Computed properties of Co2CdGe2 (P-3m1)

Co2CdGe2 was derived from Co2GaGe2 (P-3m1) by replacing Ga by Si, then replacing Si by Cd.

Our DFT code relaxed the cell in r2SCAN, with our DFT code's soft PAW datasets, plane waves to 500 eV, Gaussian smearing of 0.1 eV. A copy was also relaxed with the hybrid HSE06 (our DFT code) and PBEsol (our DFT code).

Computing times, on virtual CPUs of a shared AMD EPYC server
Method | k-points | One run
r2SCAN (our DFT code) | 11×11×8 | 52 s on 1 CPU
PBEsol (our DFT code) | 11×11×8 | 44 s on 1 CPU
r2SCAN (our DFT code, second run) | 11×11×8 | 39 s on 1 CPU
HSE06 (our DFT code) | 9×9×7 | 41 s on 6 CPUs
HISS (our DFT code) | 9×9×7 | 43 s on 6 CPUs
RPA@r2SCAN (VASP) | n/a | not given
One run is the wall time to compute the 5-atom cell from scratch, at fixed geometry with those k-points, plus any analysis of its bands, orbitals and charges, which differs between methods. The RPA's time for a cell covers about twenty starts of its program, on the primitive cell and several k-meshes, which count as one run.

The properties listed below are for a state with no moment on Co. HSE06 tends to make a metal's bands too wide and its moments too large, so a GGA is often nearer to measurement. The density of states is a broadened average over interpolated bands, and can be 20% or more from the value at the Fermi level itself.

The crystal is trigonal (P-3m1). Its primitive cell in extended XYZ format, in Å:
5
Lattice="4.2836 0 0 -2.1418 3.7097 0 0 0 4.6635" pbc="T T T"
Co 0 2.473 0.747
Co 2.142 1.237 3.916
Cd 0 0 0
Ge 0 2.473 3.06
Ge 2.142 1.237 1.603

At 0 K, r2SCAN finds no imaginary vibration at the zone centre, though HSE06 finds it unstable against strain. In r2SCAN it is unstable against its elements. The RPA's numerical error is about 5 meV per atom in a crystal with a clear gap and 15 in one without, or at times three times that, so it doesn't resolve smaller differences. Its formation energies count from magnetic elements whose own energies can be 0.1 to 0.2 eV per atom off. In RPA@r2SCAN (VASP), at the r2SCAN geometry, this crystal's formation energy from the elements is 0.100 eV/atom.

Property | Method and value
Formation energy (eV/atom) | r2SCAN gives 0.159, HSE06 gives 0.307, PBEsol gives −0.028
Volume per atom (Å³) | r2SCAN gives 14.82, HSE06 gives 14.66, PBEsol gives 14.65
Bulk modulus (GPa) | PBEsol gives 131
Density of states at E_F (states/eV per atom) | r2SCAN gives 0.80, HSE06 gives 0.51, PBEsol gives 0.81
Shear modulus (GPa) | PBEsol gives 38
Debye temperature from elasticity (K) | PBEsol gives 289

It has no band gap in r2SCAN, and the states at the Fermi level are mainly Co d. It has none in HSE06 or HISS either.